Crystal record: HfMoN2 (Pmm2)

HfMoN2 was built from WMoN2 (Pmm2; itself made from WN by substitution) by replacing W by Hf.

VASP relaxed the cell in PBEsol, with PBE PAW potentials (N, Mo_sv, Hf_pv), a 520 eV cutoff, Gaussian smearing of 0.1 eV. A copy was also relaxed with the machine-learned potential SevenNet-0 and PBE (Quantum ESPRESSO).

Computing times, on virtual CPUs of a shared server
Method | k-points | One run
PBEsol (VASP) | 14×14×8 | not given
PBE (Quantum ESPRESSO) | 14×14×8 | 2.1 min on 2 CPUs
r2SCAN+rVV10 (VASP) | 14×14×8 | not given
SevenNet-0 | n/a | under 1 s on 1 CPU
One run is the wall time to compute the 4-atom cell from scratch, at fixed geometry with those k-points, plus any analysis of its bands, orbitals and charges, which differs between methods.

The density of states is a broadened average over interpolated bands, and can be 20% or more from the value at the Fermi level itself.

data_HfMoN2
_symmetry_space_group_name_H-M 'Pmm2'
_symmetry_Int_Tables_number 25
_cell_length_a 2.851
_cell_length_b 2.942
_cell_length_c 5.084
_cell_angle_alpha 90
_cell_angle_beta 90
_cell_angle_gamma 90
loop_
_atom_site_label
_atom_site_fract_x
_atom_site_fract_y
_atom_site_fract_z
N1 0 0.5 0.1751
N2 0 0 0.6614
Mo1 0.5 0.5 0.4972
Hf1 0.5 0 0.9997

Property | Method and value
Formation energy (eV/atom) | PBEsol gives −1.234, SevenNet-0 gives −0.973, PBE gives −1.004
Volume per atom (Å³) | PBEsol gives 10.66, SevenNet-0 gives 10.87, PBE gives 10.99
Bulk modulus (GPa) | SevenNet-0 gives 338
Density of states at E_F (states/eV per atom) | PBEsol gives 0.09, PBE gives 0.08
Highest phonon at Γ (cm⁻¹) | SevenNet-0 gives 579

It has no band gap in PBEsol.

At 0 K, local-orbital PBE in the program SIESTA finds no imaginary vibration at the zone centre.